URu4B (P6/mmm)

URu4B was derived from UCo4B (P6/mmm) by replacing Co by Ru.

Our DFT code relaxed the cell in PBEsol, with our DFT code's soft PAW datasets, plane waves to 420 eV, Gaussian smearing of 0.1 eV. A copy was also relaxed with the machine-learned potential MACE-MPA-0.

Computing times, on virtual CPUs of a shared AMD EPYC server
Method | k-points | One run
PBEsol (our DFT code) | 8×8×5 | 2 min on 2 CPUs
TM (VASP) | 8×8×5 | not given
MACE-MPA-0 | n/a | under 1 s on 1 CPU
One run is the wall time to compute the 12-atom cell from scratch, at fixed geometry with those k-points, plus any analysis of its bands, orbitals and charges, which differs between methods.

A machine-learned potential finds that this structure, once disturbed, distorts and gains at least 91 meV per atom. In compounds of U, Np and Pu the orbital moment opposes the spin and is usually the larger, so a spin moment doesn't compare with a measured moment. Several 5f metals to which DFT gives moments, such as δ-Pu and UAl2, really have no magnetic order. Spin-orbit coupling is left out of the properties listed below, though it is strong in a 5f shell. Spin-orbit coupling splits 5f bands by about 1 eV, so the gaps, masses and densities of states of a method without it are rough. PBEsol: Without a Hubbard U, the 5f levels lie too near the Fermi level, and PBEsol's volumes for magnetic 5f compounds are typically 4 to 5% below the measured ones. The density of states is a broadened average over interpolated bands, and can be 20% or more from the value at the Fermi level itself. Bulk URu4B was computed with parallel spins. At its relaxed geometry under PBEsol, the lower of two antiparallel starts ends within 15 meV per magnetic atom, so the true order is left open.

The crystal is hexagonal (P6/mmm). Its primitive cell in extended XYZ format, in Å:
12
Lattice="5.1929 0 0 -2.5964 4.4972 0 0 0 7.3961" pbc="T T T"
B 0 2.998 3.698
B 2.596 1.499 3.698
Ru 0 2.998 0
Ru 2.596 1.499 0
Ru 2.596 0 5.258
Ru -1.298 2.249 5.258
Ru 1.298 2.249 5.258
Ru 2.596 0 2.138
Ru -1.298 2.249 2.138
Ru 1.298 2.249 2.138
U 0 0 0
U 0 0 3.698

At 0 K, MACE-MPA-0 finds it unstable, with imaginary vibration at the zone centre (down to 102i cm⁻¹).

Property | Method and value
Formation energy (eV/atom) | PBEsol gives −0.043, MACE-MPA-0 gives −0.127
Spin moment per atom (μB) | PBEsol gives 0.15
Volume per atom (Å³) | PBEsol gives 14.39, MACE-MPA-0 gives 15.07
Density of states within 0.4 eV of E_F (states/eV per atom) | PBEsol gives 1.44

It has no band gap in PBEsol, and the states at the Fermi level are mainly Ru d and U f. The hybrid HSE06 in our DFT code has no result, as its electronic state failed the program's own checks.